Relaxed structures: Pt8Cu

In Pt8Cu, every Cu atom was replaced by Li or Zr. Each began in the structure of Pt8Cu, and the atoms and the lattice relaxed within its symmetry.

Pt8Cu (I4/mmm), relaxed in BLYP (VASP):
{"group": "I4/mmm", "cell": {"a": 8.538, "c": 4.024}, "sites": [["Cu", "2a", 0, 0, 0], ["Pt", "8h", 0.1626, 0.1626, 0.5], ["Pt", "8i", 0, 0.3288, 0]]}

Pt8Cu (I4/mmm), relaxed in SOGGA (VASP):
{"group": "I4/mmm", "cell": {"a": 8.204, "c": 3.871}, "sites": [["Cu", "2a", 0, 0, 0], ["Pt", "8h", 0.1633, 0.1633, 0.5], ["Pt", "8i", 0, 0.3293, 0]]}

Pt8Cu (I4/mmm), relaxed in r2SCAN+SOC (our DFT code):
{"group": "I4/mmm", "cell": {"a": 8.281, "c": 3.915}, "sites": [["Cu", "2a", 0, 0, 0], ["Pt", "8h", 0.1631, 0.1631, 0.5], ["Pt", "8i", 0, 0.3291, 0]]}

Pt8Cu (I4/mmm), relaxed in HISS (our DFT code):
{"group": "I4/mmm", "cell": {"a": 8.251, "c": 3.877}, "sites": [["Cu", "2a", 0, 0, 0], ["Pt", "8h", 0.1623, 0.1623, 0.5], ["Pt", "8i", 0, 0.3289, 0]]}

Pt8Li (I4/mmm), relaxed in r2SCAN (our DFT code):
{"group": "I4/mmm", "cell": {"a": 8.274, "c": 3.897}, "sites": [["Li", "2a", 0, 0, 0], ["Pt", "8h", 0.1622, 0.1622, 0.5], ["Pt", "8i", 0, 0.3277, 0]]}

Pt8Li (I4/mmm), relaxed in PBEsol (our DFT code):
{"group": "I4/mmm", "cell": {"a": 8.224, "c": 3.88}, "sites": [["Li", "2a", 0, 0, 0], ["Pt", "8h", 0.1627, 0.1627, 0.5], ["Pt", "8i", 0, 0.328, 0]]}

Pt8Li (I4/mmm), relaxed in SOGGA (VASP):
{"group": "I4/mmm", "cell": {"a": 8.186, "c": 3.863}, "sites": [["Li", "2a", 0, 0, 0], ["Pt", "8h", 0.1628, 0.1628, 0.5], ["Pt", "8i", 0, 0.3281, 0]]}

Pt8Li (I4/mmm), relaxed in r2SCAN+SOC (our DFT code):
{"group": "I4/mmm", "cell": {"a": 8.267, "c": 3.904}, "sites": [["Li", "2a", 0, 0, 0], ["Pt", "8h", 0.1625, 0.1625, 0.5], ["Pt", "8i", 0, 0.3278, 0]]}

Pt8Li (I4/mmm), relaxed in HSE06 (our DFT code):
{"group": "I4/mmm", "cell": {"a": 8.248, "c": 3.881}, "sites": [["Li", "2a", 0, 0, 0], ["Pt", "8h", 0.1617, 0.1617, 0.5], ["Pt", "8i", 0, 0.3274, 0]]}

Pt8Li (I4/mmm), relaxed in HISS (our DFT code):
{"group": "I4/mmm", "cell": {"a": 8.227, "c": 3.866}, "sites": [["Li", "2a", 0, 0, 0], ["Pt", "8h", 0.1614, 0.1614, 0.5], ["Pt", "8i", 0, 0.3275, 0]]}

Pt8Zr (I4/mmm), relaxed in BLYP (VASP):
{"group": "I4/mmm", "cell": {"a": 8.682, "c": 4.081}, "sites": [["Pt", "8h", 0.1641, 0.1641, 0.5], ["Pt", "8i", 0, 0.331, 0], ["Zr", "2a", 0, 0, 0]]}

Pt8Zr (I4/mmm), relaxed in SOGGA (VASP):
{"group": "I4/mmm", "cell": {"a": 8.352, "c": 3.931}, "sites": [["Pt", "8h", 0.1654, 0.1654, 0.5], ["Pt", "8i", 0, 0.3324, 0], ["Zr", "2a", 0, 0, 0]]}

Pt8Zr (I4/mmm), relaxed in r2SCAN+SOC (our DFT code):
{"group": "I4/mmm", "cell": {"a": 8.443, "c": 3.967}, "sites": [["Pt", "8h", 0.1653, 0.1653, 0.5], ["Pt", "8i", 0, 0.3322, 0], ["Zr", "2a", 0, 0, 0]]}

Pt8Zr (I4/mmm), relaxed in HSE06 (our DFT code):
{"group": "I4/mmm", "cell": {"a": 8.42, "c": 3.952}, "sites": [["Pt", "8h", 0.1649, 0.1649, 0.5], ["Pt", "8i", 0, 0.3321, 0], ["Zr", "2a", 0, 0, 0]]}

Pt8Zr (I4/mmm), relaxed in HISS (our DFT code):
{"group": "I4/mmm", "cell": {"a": 8.399, "c": 3.939}, "sites": [["Pt", "8h", 0.1648, 0.1648, 0.5], ["Pt", "8i", 0, 0.3321, 0], ["Zr", "2a", 0, 0, 0]]}

Pt8Li (I4/mmm), held on the lattice of Pt8Cu, relaxed in r2SCAN (our DFT code):
{"group": "I4/mmm", "cell": {"a": 8.291, "c": 3.906}, "sites": [["Li", "2a", 0, 0, 0], ["Pt", "8h", 0.1623, 0.1623, 0.5], ["Pt", "8i", 0, 0.3277, 0]]}

Pt8Li (I4/mmm), held on the lattice of Pt8Cu, relaxed in PBEsol (our DFT code):
{"group": "I4/mmm", "cell": {"a": 8.24, "c": 3.888}, "sites": [["Li", "2a", 0, 0, 0], ["Pt", "8h", 0.1628, 0.1628, 0.5], ["Pt", "8i", 0, 0.328, 0]]}

Pt8Li (I4/mmm), held on the lattice of Pt8Cu, relaxed in SOGGA (VASP):
{"group": "I4/mmm", "cell": {"a": 8.201, "c": 3.873}, "sites": [["Li", "2a", 0, 0, 0], ["Pt", "8h", 0.1629, 0.1629, 0.5], ["Pt", "8i", 0, 0.3281, 0]]}

Pt8Li (I4/mmm), held on the lattice of Pt8Cu, relaxed in r2SCAN+SOC (our DFT code):
{"group": "I4/mmm", "cell": {"a": 8.281, "c": 3.915}, "sites": [["Li", "2a", 0, 0, 0], ["Pt", "8h", 0.1626, 0.1626, 0.5], ["Pt", "8i", 0, 0.3278, 0]]}

Pt8Li (I4/mmm), held on the lattice of Pt8Cu, relaxed in HSE06 (our DFT code):
{"group": "I4/mmm", "cell": {"a": 8.27, "c": 3.894}, "sites": [["Li", "2a", 0, 0, 0], ["Pt", "8h", 0.1618, 0.1618, 0.5], ["Pt", "8i", 0, 0.3275, 0]]}

Pt8Li (I4/mmm), held on the lattice of Pt8Cu, relaxed in HISS (our DFT code):
{"group": "I4/mmm", "cell": {"a": 8.252, "c": 3.877}, "sites": [["Li", "2a", 0, 0, 0], ["Pt", "8h", 0.1614, 0.1614, 0.5], ["Pt", "8i", 0, 0.3276, 0]]}
